Relaxed structures from a DFT study of Cl on Si's site in Si (Fd-3m)

They can include metastable forms and reference structures, such as a clean host or a free molecule. Learned potentials proposed many of the starting structures, and made any amorphous part.

A periodic cell (ClSi127, charge -2, atomic moments summing to 0.4 μB), relaxed in r2SCAN:
128
Lattice="10.8887 -10.8887 0 10.8887 0 10.8887 0 -10.8887 10.8887" pbc="T T T"
Cl 11.569 -10.214 1.894
Si 7.497 -6.138 2.042
Si 4.75 -3.39 2.042
Si 9.951 -8.59 2.303
Si 2.296 -0.937 2.304
Si 6.133 -7.487 3.424
Si 3.403 -4.757 3.423
Si 11.596 -13.019 3.499
Si 8.761 -10.181 3.497
Si 10.216 -11.562 4.76
Si 12.923 -8.856 4.758
Si 7.437 -8.839 4.844
Si 4.766 -6.123 4.77
Si 10.199 -6.076 4.843
Si 2.05 -3.454 4.845
Si 7.484 -3.405 4.769
Si 4.814 -0.69 4.844
Si 8.854 -12.924 6.126
Si 11.569 -10.209 6.141
Si 3.399 -7.49 6.135
Si 6.125 -4.764 6.148
Si 11.565 -15.69 6.176
Si 14.304 -12.945 6.173
Si 6.089 -10.213 6.175
Si 8.833 -7.473 6.173
Si 10.201 -14.293 7.496
Si 7.485 -11.576 7.496
Si 12.931 -11.57 7.505
Si 4.729 -8.859 7.518
Si 10.208 -8.847 7.504
Si 15.653 -8.84 7.495
Si 2.03 -6.16 7.518
Si 7.474 -6.113 7.536
Si 12.936 -6.125 7.495
Si 4.776 -3.416 7.536
Si 10.218 -3.368 7.518
Si 7.521 -0.67 7.518
Si 11.573 -18.433 8.845
Si 3.344 -10.204 8.844
Si 8.839 -15.658 8.854
Si 14.29 -15.687 8.878
Si 6.118 -12.938 8.854
Si 11.567 -12.936 8.863
Si 17.047 -12.93 8.879
Si 8.841 -10.211 8.863
Si 14.297 -10.206 8.863
Si 6.091 -7.487 8.878
Si 11.571 -7.481 8.863
Si 8.848 -4.731 8.879
Si 10.223 -17.031 10.178
Si 7.473 -14.303 10.217
Si 12.928 -14.305 10.218
Si 4.746 -11.553 10.178
Si 10.203 -11.575 10.219
Si 15.666 -11.567 10.218
Si 1.783 -9.104 10.197
Si 18.392 -8.862 10.178
Si 7.473 -8.849 10.218
Si 12.934 -8.844 10.219
Si 10.21 -6.112 10.218
Si 15.662 -6.115 10.216
Si 12.916 -3.386 10.178
Si 10.465 -0.425 10.196
Si 4.703 -6.186 10.271
Si 7.547 -3.342 10.271
Si 14.134 -18.532 11.489
Si 8.828 -18.355 11.533
Si 3.421 -12.948 11.533
Si 19.892 -12.775 11.489
Si 6.122 -15.654 11.61
Si 11.558 -15.673 11.572
Si 17.014 -15.653 11.555
Si 8.837 -12.941 11.578
Si 14.298 -12.937 11.573
Si 6.104 -10.22 11.572
Si 11.568 -10.209 11.579
Si 17.033 -10.197 11.572
Si 8.84 -7.48 11.573
Si 14.3 -7.478 11.577
Si 11.581 -4.745 11.572
Si 12.912 -17.069 12.9
Si 10.201 -14.304 12.932
Si 15.662 -14.3 12.931
Si 7.474 -11.577 12.932
Si 12.935 -11.575 12.93
Si 18.429 -11.55 12.901
Si 4.709 -8.866 12.901
Si 10.203 -8.842 12.93
Si 15.664 -8.84 12.932
Si 7.477 -6.116 12.931
Si 12.938 -6.114 12.932
Si 10.228 -3.349 12.901
Si 16.979 -18.388 14.259
Si 8.846 -15.662 14.311
Si 14.279 -15.687 14.259
Si 19.748 -15.619 14.26
Si 6.116 -12.931 14.311
Si 11.567 -12.939 14.289
Si 17.048 -12.918 14.261
Si 8.839 -10.211 14.289
Si 14.299 -10.206 14.289
Si 11.571 -7.479 14.289
Si 14.378 -21.126 14.385
Si 11.542 -18.29 14.384
Si 15.642 -17.024 15.64
Si 12.931 -14.316 15.632
Si 18.384 -14.282 15.641
Si 10.206 -11.572 15.645
Si 15.676 -11.57 15.633
Si 7.462 -8.846 15.632
Si 12.932 -8.845 15.646
Si 10.207 -6.102 15.633
Si 14.283 -18.382 17.014
Si 19.72 -18.36 16.971
Si 17.012 -15.653 16.997
Si 8.85 -12.927 17.023
Si 14.306 -12.946 16.971
Si 11.568 -10.209 17.007
Si 17.049 -21.094 17.064
Si 11.571 -15.617 17.063
Si 12.953 -11.593 18.329
Si 10.185 -8.824 18.329
Si 18.372 -17.012 18.36
Si 15.654 -14.294 18.361
Si 19.793 -21.101 19.734
Si 17.018 -18.368 19.742
Si 14.298 -15.649 19.741
Si 11.565 -12.874 19.734

A periodic cell (ClSi127, charge +1), relaxed in r2SCAN:
128
Lattice="10.8887 -10.8887 0 10.8887 0 10.8887 0 -10.8887 10.8887" pbc="T T T"
Si 7.477 -6.119 2.051
Si 4.772 -3.413 2.051
Si 10.002 -8.642 2.248
Si 2.249 -0.887 2.25
Si 11.542 -12.955 3.428
Si 8.824 -10.239 3.428
Si 6.123 -7.492 3.402
Si 3.397 -4.765 3.402
Si 10.208 -11.572 4.783
Si 7.478 -8.844 4.776
Si 12.931 -8.848 4.784
Si 4.765 -6.124 4.762
Si 10.202 -6.119 4.778
Si 2.044 -3.412 4.777
Si 7.486 -3.403 4.764
Si 4.77 -0.687 4.778
Si 11.563 -15.656 6.129
Si 8.842 -12.936 6.131
Si 14.288 -12.931 6.131
Si 6.123 -10.214 6.128
Si 11.568 -10.21 6.135
Si 3.401 -7.488 6.118
Si 8.847 -7.489 6.132
Si 6.125 -4.764 6.125
Si 10.209 -14.291 7.49
Si 7.487 -11.569 7.49
Si 12.93 -11.571 7.492
Si 15.65 -8.851 7.491
Si 4.773 -8.838 7.477
Si 10.208 -8.848 7.492
Si 2.052 -6.116 7.477
Si 7.485 -6.123 7.49
Si 12.928 -6.129 7.491
Si 4.766 -3.404 7.49
Si 10.2 -3.415 7.477
Si 7.475 -0.689 7.479
Si 11.55 -18.347 8.818
Si 8.842 -15.65 8.845
Si 6.127 -12.935 8.845
Si 3.429 -10.228 8.819
Si 14.289 -15.649 8.852
Si 11.568 -12.93 8.85
Si 17.012 -12.928 8.855
Si 8.848 -10.21 8.85
Si 14.288 -10.209 8.852
Si 6.129 -7.489 8.852
Si 11.569 -7.489 8.852
Si 8.85 -4.766 8.854
Si 10.022 -0.866 10.008
Si 2.164 -8.723 10.068
Si 10.21 -17.001 10.208
Si 7.487 -14.291 10.212
Si 12.93 -14.288 10.21
Si 4.776 -11.568 10.209
Si 10.209 -11.569 10.211
Si 15.647 -11.57 10.212
Si 12.928 -8.85 10.213
Si 7.49 -8.849 10.211
Si 18.357 -8.847 10.209
Si 4.768 -6.122 10.202
Si 10.208 -6.13 10.212
Si 15.65 -6.128 10.212
Si 7.48 -3.409 10.206
Si 12.931 -3.42 10.21
Cl 11.695 -20.957 11.342
Si 8.821 -18.35 11.543
Si 3.428 -12.957 11.545
Si 14.306 -18.36 11.588
Si 6.125 -15.654 11.567
Si 17.011 -15.656 11.574
Si 11.57 -15.647 11.57
Si 8.848 -12.93 11.57
Si 14.289 -12.931 11.574
Si 19.721 -12.946 11.598
Si 6.13 -10.207 11.571
Si 11.567 -10.21 11.573
Si 17.007 -10.211 11.57
Si 8.847 -7.488 11.573
Si 14.288 -7.488 11.571
Si 11.566 -4.77 11.571
Si 12.93 -17.003 12.93
Si 10.207 -14.29 12.93
Si 15.651 -14.293 12.93
Si 7.487 -11.57 12.93
Si 12.929 -11.57 12.933
Si 18.36 -11.571 12.932
Si 4.773 -8.847 12.93
Si 10.208 -8.848 12.933
Si 15.649 -8.849 12.93
Si 7.485 -6.128 12.93
Si 12.929 -6.128 12.931
Si 10.207 -3.418 12.934
Si 14.315 -21.071 14.32
Si 11.597 -18.351 14.32
Si 17.015 -18.372 14.294
Si 8.851 -15.652 14.292
Si 14.294 -15.651 14.294
Si 19.73 -15.658 14.295
Si 6.125 -12.926 14.291
Si 11.569 -12.932 14.29
Si 17.009 -12.936 14.295
Si 8.845 -10.208 14.29
Si 14.292 -10.21 14.291
Si 11.567 -7.486 14.291
Si 10.208 -11.57 15.647
Si 12.93 -8.849 15.647
Si 15.652 -17.015 15.653
Si 12.929 -14.293 15.651
Si 18.375 -14.292 15.653
Si 15.652 -11.57 15.652
Si 7.485 -8.849 15.651
Si 10.208 -6.126 15.652
Si 17.014 -21.093 17.015
Si 14.296 -18.371 17.021
Si 19.73 -18.371 17.008
Si 11.575 -15.654 17.015
Si 17.013 -15.653 17.012
Si 8.85 -12.927 17.011
Si 14.295 -12.936 17.009
Si 11.568 -10.209 17.005
Si 18.373 -17.013 18.374
Si 15.653 -14.293 18.374
Si 12.932 -11.569 18.359
Si 10.209 -8.845 18.359
Si 19.707 -21.067 19.708
Si 17.008 -18.37 19.731
Si 14.296 -15.658 19.732
Si 11.598 -12.96 19.708

A periodic cell (ClSi127, charge -1), relaxed in r2SCAN:
128
Lattice="10.8887 -10.8887 0 10.8887 0 10.8887 0 -10.8887 10.8887" pbc="T T T"
Cl 11.574 -10.226 1.845
Si 7.494 -6.133 2.063
Si 4.756 -3.394 2.066
Si 9.965 -8.604 2.347
Si 2.287 -0.926 2.354
Si 6.126 -7.486 3.427
Si 3.403 -4.763 3.428
Si 11.58 -13.017 3.517
Si 8.765 -10.199 3.513
Si 10.212 -11.567 4.798
Si 12.929 -8.851 4.798
Si 7.438 -8.833 4.846
Si 4.766 -6.125 4.784
Si 10.194 -6.077 4.845
Si 7.487 -3.403 4.783
Si 4.815 -0.696 4.849
Si 2.057 -3.454 4.851
Si 8.847 -12.931 6.147
Si 3.4 -7.49 6.139
Si 11.564 -15.69 6.174
Si 14.307 -12.945 6.176
Si 6.088 -10.213 6.171
Si 11.57 -10.208 6.162
Si 8.833 -7.471 6.174
Si 6.126 -4.763 6.152
Si 10.204 -14.3 7.51
Si 7.478 -11.573 7.509
Si 12.935 -11.574 7.518
Si 4.738 -8.854 7.519
Si 10.204 -8.843 7.518
Si 15.661 -8.843 7.51
Si 2.036 -6.151 7.519
Si 7.475 -6.113 7.54
Si 12.935 -6.117 7.509
Si 4.777 -3.416 7.541
Si 10.215 -3.377 7.52
Si 7.512 -0.675 7.519
Si 11.563 -18.413 8.84
Si 3.363 -10.215 8.841
Si 8.841 -15.661 8.865
Si 14.288 -15.681 8.879
Si 6.116 -12.935 8.864
Si 11.569 -12.939 8.87
Si 17.042 -12.928 8.879
Si 8.838 -10.209 8.87
Si 14.3 -10.207 8.87
Si 6.097 -7.489 8.878
Si 11.571 -7.477 8.87
Si 8.85 -4.736 8.879
Si 10.224 -17.028 10.202
Si 7.476 -14.301 10.227
Si 12.931 -14.305 10.228
Si 4.749 -11.554 10.203
Si 10.203 -11.574 10.226
Si 15.666 -11.57 10.228
Si 1.845 -9.041 10.16
Si 18.389 -8.862 10.203
Si 7.473 -8.846 10.228
Si 12.936 -8.842 10.227
Si 10.209 -6.112 10.228
Si 15.662 -6.116 10.226
Si 12.916 -3.387 10.204
Si 10.402 -0.483 10.157
Si 4.708 -6.182 10.261
Si 7.544 -3.347 10.261
Si 14.149 -18.518 11.52
Si 19.88 -12.787 11.52
Si 8.837 -18.363 11.554
Si 6.124 -15.652 11.606
Si 11.563 -15.667 11.582
Si 17.014 -15.652 11.565
Si 3.413 -12.939 11.557
Si 8.84 -12.938 11.585
Si 14.298 -12.936 11.58
Si 6.111 -10.215 11.583
Si 11.569 -10.208 11.581
Si 17.028 -10.202 11.583
Si 8.842 -7.48 11.58
Si 14.3 -7.479 11.586
Si 11.576 -4.75 11.583
Si 12.918 -17.058 12.92
Si 10.205 -14.3 12.943
Si 15.661 -14.3 12.939
Si 7.479 -11.574 12.942
Si 12.934 -11.573 12.938
Si 18.42 -11.556 12.92
Si 4.721 -8.862 12.921
Si 10.205 -8.844 12.938
Si 15.661 -8.843 12.943
Si 7.479 -6.117 12.939
Si 12.935 -6.117 12.943
Si 10.224 -3.358 12.921
Si 16.986 -18.381 14.273
Si 8.848 -15.653 14.315
Si 14.285 -15.68 14.273
Si 19.743 -15.623 14.273
Si 6.125 -12.929 14.316
Si 11.569 -12.935 14.295
Si 17.043 -12.924 14.273
Si 8.843 -10.21 14.295
Si 14.296 -10.206 14.295
Si 11.571 -7.481 14.295
Si 14.377 -21.107 14.404
Si 11.561 -18.293 14.4
Si 12.932 -14.312 15.643
Si 15.673 -11.571 15.642
Si 7.467 -8.846 15.643
Si 10.207 -6.105 15.643
Si 15.647 -17.02 15.657
Si 18.381 -14.285 15.658
Si 10.208 -11.571 15.656
Si 12.932 -8.846 15.656
Si 14.293 -18.373 17.035
Si 19.722 -18.36 16.978
Si 17.014 -15.653 17.012
Si 8.852 -12.927 17.028
Si 14.307 -12.946 16.977
Si 11.57 -10.208 17.011
Si 17.051 -21.091 17.063
Si 11.574 -15.616 17.061
Si 12.954 -11.591 18.335
Si 10.187 -8.824 18.336
Si 18.376 -17.015 18.374
Si 15.652 -14.291 18.375
Si 19.773 -21.088 19.728
Si 11.578 -12.891 19.728
Si 17.023 -18.369 19.753
Si 14.296 -15.642 19.753

A periodic cell (ClSi127, charge -2, atomic moments summing to 0.4 μB), relaxed in r2SCAN:
128
Lattice="10.8887 -10.8887 0 10.8887 0 10.8887 0 -10.8887 10.8887" pbc="T T T"
Cl 11.581 -10.222 1.849
Si 7.494 -6.134 2.043
Si 4.752 -3.393 2.045
Si 9.971 -8.611 2.315
Si 2.288 -0.927 2.33
Si 6.127 -7.488 3.41
Si 3.4 -4.761 3.411
Si 11.58 -13.013 3.491
Si 8.769 -10.199 3.485
Si 10.209 -11.569 4.774
Si 7.442 -8.841 4.824
Si 12.93 -8.849 4.773
Si 4.763 -6.127 4.766
Si 10.201 -6.081 4.822
Si 2.05 -3.451 4.829
Si 7.488 -3.402 4.767
Si 4.812 -0.689 4.827
Si 8.85 -12.928 6.134
Si 11.569 -10.208 6.135
Si 3.402 -7.487 6.131
Si 8.837 -7.475 6.149
Si 6.124 -4.764 6.133
Si 11.567 -15.687 6.159
Si 14.302 -12.94 6.151
Si 6.092 -10.209 6.157
Si 10.204 -14.3 7.495
Si 7.478 -11.573 7.495
Si 12.931 -11.571 7.498
Si 4.742 -8.858 7.508
Si 10.206 -8.846 7.497
Si 15.66 -8.844 7.495
Si 2.032 -6.147 7.509
Si 7.479 -6.117 7.518
Si 12.933 -6.117 7.495
Si 4.772 -3.411 7.519
Si 10.217 -3.383 7.509
Si 7.507 -0.672 7.509
Si 11.595 -18.416 8.849
Si 3.359 -10.181 8.85
Si 8.846 -15.66 8.856
Si 14.291 -15.676 8.863
Si 6.116 -12.93 8.856
Si 11.568 -12.938 8.854
Si 17.036 -12.931 8.865
Si 8.839 -10.208 8.854
Si 14.297 -10.207 8.854
Si 6.101 -7.486 8.863
Si 11.569 -7.48 8.853
Si 8.847 -4.741 8.865
Si 10.229 -17.032 10.188
Si 7.477 -14.3 10.215
Si 12.93 -14.303 10.216
Si 10.203 -11.574 10.213
Si 15.662 -11.568 10.216
Si 4.744 -11.548 10.188
Si 1.891 -8.994 10.209
Si 18.391 -8.869 10.189
Si 7.474 -8.848 10.216
Si 12.933 -8.843 10.213
Si 10.209 -6.115 10.216
Si 15.66 -6.117 10.215
Si 12.907 -3.385 10.189
Si 10.355 -0.53 10.208
Si 4.726 -6.163 10.252
Si 7.523 -3.365 10.254
Si 14.192 -18.474 11.509
Si 8.835 -18.364 11.536
Si 3.411 -12.94 11.538
Si 19.835 -12.83 11.509
Si 6.124 -15.652 11.594
Si 11.563 -15.668 11.571
Si 17.013 -15.653 11.558
Si 8.841 -12.936 11.573
Si 14.295 -12.934 11.569
Si 6.109 -10.214 11.572
Si 11.568 -10.209 11.57
Si 17.027 -10.203 11.573
Si 8.843 -7.482 11.569
Si 14.296 -7.48 11.573
Si 11.573 -4.749 11.573
Si 12.928 -17.048 12.913
Si 10.207 -14.297 12.931
Si 15.657 -14.298 12.932
Si 7.481 -11.57 12.931
Si 12.932 -11.572 12.931
Si 18.408 -11.568 12.914
Si 4.73 -8.851 12.915
Si 10.205 -8.845 12.931
Si 15.657 -8.847 12.933
Si 7.48 -6.12 12.932
Si 12.93 -6.121 12.932
Si 10.211 -3.368 12.915
Si 16.993 -18.381 14.275
Si 8.848 -15.655 14.298
Si 14.285 -15.673 14.275
Si 19.741 -15.633 14.274
Si 6.122 -12.929 14.298
Si 11.566 -12.933 14.291
Si 17.032 -12.925 14.274
Si 8.845 -10.21 14.291
Si 14.293 -10.207 14.292
Si 11.569 -7.484 14.292
Si 14.375 -21.107 14.379
Si 11.559 -18.297 14.373
Si 12.932 -14.303 15.646
Si 15.664 -11.573 15.647
Si 7.475 -8.846 15.646
Si 10.204 -6.114 15.647
Si 15.646 -17.02 15.655
Si 18.38 -14.286 15.654
Si 10.21 -11.568 15.656
Si 12.928 -8.849 15.656
Si 17.047 -21.096 17.047
Si 14.288 -18.378 17.023
Si 19.732 -18.372 16.995
Si 17.012 -15.652 17.009
Si 11.569 -15.62 17.044
Si 8.849 -12.929 17.02
Si 14.294 -12.934 16.995
Si 11.568 -10.208 17.021
Si 18.376 -17.016 18.373
Si 15.649 -14.29 18.373
Si 12.94 -11.581 18.366
Si 10.196 -8.837 18.366
Si 19.775 -21.124 19.738
Si 17.021 -18.375 19.745
Si 14.289 -15.644 19.745
Si 11.541 -12.888 19.738

A periodic cell (ClSi127, atomic moments summing to 0.4 μB), relaxed in r2SCAN:
128
Lattice="10.8887 -10.8887 0 10.8887 0 10.8887 0 -10.8887 10.8887" pbc="T T T"
Si 7.489 -6.126 2.048
Si 4.764 -3.401 2.047
Si 10.054 -8.69 2.238
Si 2.202 -0.838 2.24
Si 11.555 -12.971 3.446
Si 8.806 -10.221 3.447
Si 6.123 -7.486 3.406
Si 3.402 -4.765 3.405
Si 10.209 -11.568 4.78
Si 7.473 -8.838 4.786
Si 12.932 -8.845 4.781
Si 4.763 -6.125 4.771
Si 10.201 -6.107 4.788
Si 2.05 -3.415 4.785
Si 7.49 -3.398 4.772
Si 4.781 -0.687 4.787
Si 11.566 -15.65 6.128
Si 8.844 -12.933 6.131
Si 14.295 -12.932 6.138
Si 6.128 -10.211 6.127
Si 11.57 -10.207 6.137
Si 3.4 -7.488 6.135
Si 8.845 -7.482 6.14
Si 6.126 -4.762 6.13
Si 10.21 -14.288 7.491
Si 7.489 -11.568 7.491
Si 12.933 -11.569 7.494
Si 4.777 -8.853 7.481
Si 10.209 -8.845 7.494
Si 15.651 -8.848 7.492
Si 2.036 -6.113 7.481
Si 7.484 -6.12 7.501
Si 12.931 -6.126 7.492
Si 4.768 -3.405 7.5
Si 10.216 -3.413 7.482
Si 7.476 -0.673 7.482
Si 11.558 -18.356 8.822
Si 8.845 -15.649 8.848
Si 6.128 -12.932 8.848
Si 3.421 -10.22 8.822
Si 14.29 -15.657 8.855
Si 11.57 -12.929 8.854
Si 17.02 -12.926 8.857
Si 8.848 -10.207 8.854
Si 14.292 -10.207 8.855
Si 6.12 -7.488 8.856
Si 11.571 -7.486 8.855
Si 8.852 -4.757 8.857
Si 2.192 -8.697 10.032
Si 10.067 -0.821 10.041
Si 10.213 -17.008 10.204
Si 7.489 -14.289 10.213
Si 12.931 -14.291 10.212
Si 4.769 -11.566 10.204
Si 10.209 -11.568 10.214
Si 15.653 -11.568 10.214
Si 18.371 -8.85 10.203
Si 7.486 -8.847 10.213
Si 12.931 -8.846 10.216
Si 4.771 -6.118 10.221
Si 10.21 -6.124 10.214
Si 15.653 -6.125 10.214
Si 7.481 -3.407 10.221
Si 12.928 -3.406 10.203
Si 8.842 -18.368 11.552
Si 14.302 -18.363 11.569
Si 6.127 -15.652 11.573
Si 11.57 -15.652 11.572
Si 17.014 -15.651 11.574
Si 3.41 -12.936 11.552
Si 8.849 -12.928 11.576
Si 14.294 -12.932 11.573
Si 19.728 -12.938 11.569
Si 6.124 -10.208 11.572
Si 11.57 -10.207 11.575
Si 17.016 -10.206 11.572
Si 8.846 -7.484 11.572
Si 14.292 -7.485 11.576
Si 11.571 -4.761 11.571
Cl 11.582 -21.074 12.145
Si 12.933 -17.013 12.929
Si 10.212 -14.29 12.933
Si 15.655 -14.291 12.934
Si 7.488 -11.565 12.933
Si 12.933 -11.569 12.931
Si 18.376 -11.571 12.928
Si 4.764 -8.844 12.928
Si 10.208 -8.844 12.931
Si 15.653 -8.849 12.933
Si 7.486 -6.123 12.934
Si 12.929 -6.124 12.933
Si 10.207 -3.402 12.928
Si 14.336 -21.082 14.338
Si 17.014 -18.374 14.292
Si 11.583 -18.329 14.339
Si 14.292 -15.652 14.292
Si 19.736 -15.651 14.293
Si 8.849 -15.647 14.295
Si 6.129 -12.927 14.294
Si 11.571 -12.927 14.293
Si 17.016 -12.929 14.292
Si 8.851 -10.206 14.293
Si 14.29 -10.207 14.294
Si 11.57 -7.487 14.294
Si 15.654 -17.012 15.652
Si 12.931 -14.292 15.651
Si 18.374 -14.292 15.653
Si 10.21 -11.568 15.655
Si 15.656 -11.567 15.651
Si 7.486 -8.847 15.651
Si 12.932 -8.846 15.656
Si 10.211 -6.122 15.651
Si 17.014 -21.092 17.018
Si 14.298 -18.368 17.021
Si 19.736 -18.373 17.008
Si 11.575 -15.652 17.018
Si 17.014 -15.652 17.017
Si 8.853 -12.924 17.024
Si 14.293 -12.929 17.008
Si 11.571 -10.207 17.014
Si 18.379 -17.015 18.374
Si 15.651 -14.287 18.374
Si 12.933 -11.57 18.367
Si 10.208 -8.844 18.367
Si 19.721 -21.084 19.711
Si 17.013 -18.37 19.736
Si 14.296 -15.653 19.736
Si 11.581 -12.945 19.712

A periodic cell (ClSi127, charge +2, atomic moments summing to 0.3 μB), relaxed in r2SCAN:
128
Lattice="10.8887 -10.8887 0 10.8887 0 10.8887 0 -10.8887 10.8887" pbc="T T T"
Si 7.471 -6.11 2.065
Si 4.781 -3.419 2.064
Si 9.972 -8.61 2.282
Si 2.28 -0.918 2.285
Si 11.536 -12.962 3.445
Si 8.817 -10.244 3.444
Si 6.117 -7.49 3.405
Si 3.399 -4.77 3.405
Si 10.211 -11.569 4.799
Si 12.93 -8.85 4.799
Si 7.472 -8.83 4.788
Si 4.765 -6.124 4.769
Si 10.191 -6.111 4.789
Si 2.057 -3.418 4.789
Si 7.485 -3.403 4.768
Si 4.78 -0.696 4.791
Si 11.558 -15.655 6.132
Si 8.84 -12.938 6.137
Si 14.291 -12.93 6.144
Si 6.124 -10.22 6.131
Si 11.569 -10.209 6.149
Si 3.4 -7.489 6.119
Si 8.847 -7.486 6.145
Si 6.125 -4.764 6.127
Si 10.21 -14.289 7.496
Si 7.488 -11.569 7.496
Si 12.932 -11.571 7.501
Si 4.777 -8.832 7.477
Si 10.208 -8.847 7.501
Si 15.65 -8.849 7.496
Si 2.057 -6.112 7.478
Si 7.481 -6.12 7.496
Si 12.929 -6.128 7.496
Si 4.769 -3.408 7.495
Si 10.193 -3.417 7.476
Si 7.473 -0.697 7.478
Si 11.534 -18.339 8.81
Si 8.839 -15.648 8.846
Si 6.129 -12.937 8.847
Si 3.436 -10.243 8.812
Si 14.288 -15.648 8.856
Si 11.568 -12.929 8.855
Si 17.008 -12.927 8.856
Si 8.848 -10.21 8.855
Si 14.289 -10.207 8.855
Si 6.13 -7.49 8.857
Si 11.571 -7.488 8.856
Si 8.851 -4.769 8.857
Si 2.157 -8.728 10.041
Si 10.068 -0.818 10.02
Si 10.21 -16.99 10.214
Si 7.489 -14.288 10.216
Si 12.931 -14.285 10.214
Si 4.785 -11.568 10.215
Si 10.211 -11.567 10.215
Si 15.646 -11.57 10.214
Si 7.492 -8.847 10.215
Si 12.928 -8.849 10.215
Si 18.349 -8.847 10.215
Si 4.763 -6.126 10.202
Si 10.209 -6.131 10.215
Si 15.649 -6.128 10.216
Si 7.487 -3.402 10.201
Si 12.931 -3.426 10.216
Cl 11.596 -21.049 11.26
Si 8.812 -18.34 11.539
Si 3.438 -12.965 11.543
Si 14.292 -18.375 11.599
Si 6.126 -15.653 11.564
Si 17.014 -15.653 11.58
Si 11.57 -15.64 11.574
Si 8.85 -12.927 11.572
Si 14.29 -12.929 11.576
Si 19.736 -12.93 11.603
Si 6.136 -10.208 11.574
Si 11.569 -10.208 11.574
Si 17 -10.209 11.574
Si 8.848 -7.487 11.576
Si 14.288 -7.488 11.572
Si 11.569 -4.776 11.574
Si 12.927 -16.998 12.931
Si 10.209 -14.285 12.933
Si 15.651 -14.291 12.931
Si 7.492 -11.569 12.934
Si 12.929 -11.568 12.932
Si 18.357 -11.565 12.932
Si 4.78 -8.851 12.932
Si 10.21 -8.848 12.932
Si 15.646 -8.847 12.934
Si 7.487 -6.127 12.932
Si 12.931 -6.131 12.934
Si 10.213 -3.42 12.933
Si 14.324 -21.064 14.335
Si 17.015 -18.369 14.296
Si 11.604 -18.344 14.334
Si 14.297 -15.651 14.296
Si 19.729 -15.655 14.297
Si 8.852 -15.644 14.294
Si 6.132 -12.925 14.294
Si 11.572 -12.929 14.291
Si 17.011 -12.937 14.297
Si 8.848 -10.205 14.291
Si 14.29 -10.21 14.292
Si 11.567 -7.486 14.292
Si 12.93 -14.291 15.65
Si 10.208 -11.569 15.645
Si 7.486 -8.848 15.65
Si 12.931 -8.846 15.646
Si 15.653 -17.013 15.655
Si 18.374 -14.292 15.656
Si 15.653 -11.568 15.651
Si 10.21 -6.125 15.651
Si 17.017 -21.085 17.021
Si 14.299 -18.367 17.025
Si 19.727 -18.366 17.005
Si 11.582 -15.651 17.02
Si 17.013 -15.653 17.015
Si 8.85 -12.927 17.008
Si 14.299 -12.938 17.006
Si 11.569 -10.208 16.998
Si 12.932 -11.569 18.348
Si 10.208 -8.845 18.346
Si 18.374 -17.012 18.375
Si 15.654 -14.292 18.376
Si 19.699 -21.056 19.699
Si 17.008 -18.366 19.733
Si 14.299 -15.657 19.734
Si 11.608 -12.966 19.701
